Relaxed structures: Ge7Si3

In Ge7Si3, one Si atom in 9 (next to 3 Ge and 1 Si) was replaced by P or Sb. All runs used one cell of 30 atoms, in which the atoms and the lattice relaxed.

Ge7Si3 (Cm), relaxed in PBEsol (Quantum ESPRESSO):
{"group": "Cm", "cell": {"a": 6.843, "b": 19.766, "c": 3.953, "beta": 125.24}, "sites": [["Ge", "2a", 0.0087, 0, 0.0087], ["Ge", "4b", 0.2433, 0.4009, 0.7432], ["Ge", "4b", 0.2538, 0.197, 0.7537], ["Ge", "4b", 0.4982, 0.3, 0.9982], ["Si", "2a", 0.2547, 0, 0.7547], ["Si", "4b", 0.4981, 0.0972, 0.9982]]}

P substituting for Si (next to 3 Ge and 1 Si) in Ge7Si3 (Cm), 1 in 9, relaxed in PBEsol (Quantum ESPRESSO):
30
Lattice="3.9945 -0.0049 -5.5969 -7.9265 -0.0043 -5.5527 1.9968 9.8432 -2.7901" pbc="T T T"
Ge -1.968 7.892 -12.493
Si -3.933 7.93 -11.116
P 0.031 7.927 -11.138
Ge -3.945 5.955 -9.77
Ge 0.017 5.964 -9.759
Si 0.019 9.804 -9.789
Ge -3.945 1.954 -9.706
Si -1.949 1.881 -8.374
Ge 2.031 5.921 -8.376
Ge 2.018 9.82 -8.445
Ge -5.914 5.896 -8.325
Ge -1.974 5.896 -8.346
Si -5.937 0.001 -6.976
Ge -1.949 3.846 -6.988
Ge -5.943 3.864 -6.971
Ge 2.003 3.879 -7.015
Ge -1.944 7.895 -6.917
Ge 2.016 7.892 -6.938
Ge -3.955 0.002 -5.626
Ge -3.945 3.949 -5.574
Ge 0.033 3.935 -5.569
Ge 3.992 3.938 -5.596
Si 0.038 7.933 -5.563
Ge 0.004 1.934 -4.157
Ge 0.023 5.968 -4.195
Si 0.021 9.839 -4.196
Ge -3.952 1.964 -4.128
Si -1.968 1.91 -2.777
Si 1.993 1.908 -2.8
Ge 0.014 0.016 -0.043

Sb substituting for Si (next to 3 Ge and 1 Si) in Ge7Si3 (Cm), 1 in 9, relaxed in PBEsol (Quantum ESPRESSO):
30
Lattice="4.0046 -0.0027 -5.6317 -7.9636 -0.006 -5.5994 2.005 9.9985 -2.8091" pbc="T T T"
Ge -2.149 8.011 -12.738
Ge -3.95 3.98 -11.203
Sb 0.027 8.045 -11.234
Ge -3.973 6.048 -9.858
Ge -3.969 1.974 -9.772
Ge 0.044 5.862 -9.744
Si -5.953 1.944 -8.391
Si -1.974 1.983 -8.424
Ge -1.995 5.954 -8.412
Ge 2.068 5.981 -8.38
Ge -1.793 8.015 -7.097
Si -5.974 0.002 -7.045
Ge -5.975 3.929 -7.025
Ge -1.98 3.931 -7.025
Ge 2.022 3.921 -7.035
Ge 2.013 8.021 -6.99
Si -1.963 0.164 -6.946
Ge -3.991 0.042 -5.666
Ge 0.052 0.018 -5.641
Ge -3.976 3.934 -5.615
Ge 0.02 3.985 -5.612
Si 0.063 8.061 -5.577
Si 3.972 8.062 -5.598
Ge 0 6.042 -4.258
Ge 0.019 1.989 -4.157
Ge -3.982 1.973 -4.141
Si -1.981 1.952 -2.797
Ge 1.991 5.963 -2.836
Si -2.002 0.019 -1.444
Ge -0.014 0.044 -0.084
